Computed properties of NaWOH3 (P-1)

This crystal was derived from LiNbOH3 (P-1; itself made from LiVOF3 by substitution) by replacing Li by Na, then replacing Nb by W.

Structure relaxed by PBE in our DFT code.

Computing times, on virtual CPUs of a shared Intel Xeon (Granite Rapids) server
Method | k-points | One run
PBE (our DFT code) | 7×7×6 | 91 s on 1 CPU
r2SCAN (our DFT code) | 7×7×6 | 3.1 min on 1 CPU
HSE06 (our DFT code) | 4×4×3 | 7 min on 1 CPU
One run is the wall time to compute the 12-atom cell from scratch, at fixed geometry with those k-points, plus any analysis of its bands, orbitals and charges, which differs between methods.

The density of states is a broadened average over interpolated bands, and can be 20% or more from the value at the Fermi level itself.

Method | Formation energy (eV/atom) | Volume per atom (Å³) | Density of states within 0.4 eV of E_F (states/eV per atom)
PBE | −0.398 | 10.97 | 0.27

It has no band gap in PBE, and the states at the Fermi level are mainly W d. Local-orbital WC in the program SIESTA disagrees on the formation energy, giving −0.528 eV/atom. The machine-learned potential PET-OMat-S has no result, as it relaxes the crystal to another structure.

data_NaWOH3
_symmetry_space_group_name_H-M 'P-1'
_symmetry_Int_Tables_number 2
_cell_length_a 4.778
_cell_length_b 5.009
_cell_length_c 5.72
_cell_angle_alpha 78.88
_cell_angle_beta 88.37
_cell_angle_gamma 78.57
loop_
_atom_site_label
_atom_site_fract_x
_atom_site_fract_y
_atom_site_fract_z
H1 0.7605 0.2168 0.1802
H2 0.4116 0.4362 0.3165
H3 0.0911 0.9141 0.3178
Na1 0 0.5 0.5
Na2 0.5 0 0.5
O1 0.2534 0.2552 0.9604
W1 0 0 0
W2 0.5 0.5 0